Relaxed structures: PdNiSi2

Biaxial strain was applied to PdNiSi2 in the (100) plane. Positive strain is tensile. Indices refer to the conventional cell of the ordered crystal (Pmn21). The atoms and the rest of the lattice relaxed, so that the only stress is the imposed one.

PdNiSi2 (Pmn21), -0.5% biaxial strain in the (100) plane, relaxed in PBE (GPAW):
{"group": "Pmn2_1", "cell": {"a": 3.436, "b": 5.413, "c": 5.896}, "sites": [["Ni", "2a", 0, 0.255, 0.6933], ["Pd", "2a", 0, 0.7601, 0.8146], ["Si", "2a", 0, 0.4307, 0.0754], ["Si", "2a", 0, 0.9183, 0.4167]]}

PdNiSi2 (Pmn21), +0.5% biaxial strain in the (100) plane, relaxed in PBE (GPAW):
{"group": "Pmn2_1", "cell": {"a": 3.39, "b": 5.467, "c": 5.955}, "sites": [["Ni", "2a", 0, 0.2543, 0.6941], ["Pd", "2a", 0, 0.7595, 0.8139], ["Si", "2a", 0, 0.4319, 0.0724], ["Si", "2a", 0, 0.9191, 0.4196]]}

PdNiSi2 (Pmn21), +1% biaxial strain in the (100) plane, relaxed in PBE (GPAW):
{"group": "Pmn2_1", "cell": {"a": 3.363, "b": 5.494, "c": 5.985}, "sites": [["Ni", "2a", 0, 0.254, 0.6945], ["Pd", "2a", 0, 0.7592, 0.8135], ["Si", "2a", 0, 0.4326, 0.0709], ["Si", "2a", 0, 0.9194, 0.4211]]}

PdNiSi2 (Pmn21), +1% biaxial strain in the (100) plane, other dimensions held, relaxed in PBE (GPAW):
{"group": "Pmn2_1", "cell": {"a": 3.414, "b": 5.494, "c": 5.985}, "sites": [["Ni", "2a", 0, 0.2534, 0.6949], ["Pd", "2a", 0, 0.7585, 0.8131], ["Si", "2a", 0, 0.4323, 0.0725], ["Si", "2a", 0, 0.9202, 0.4195]]}
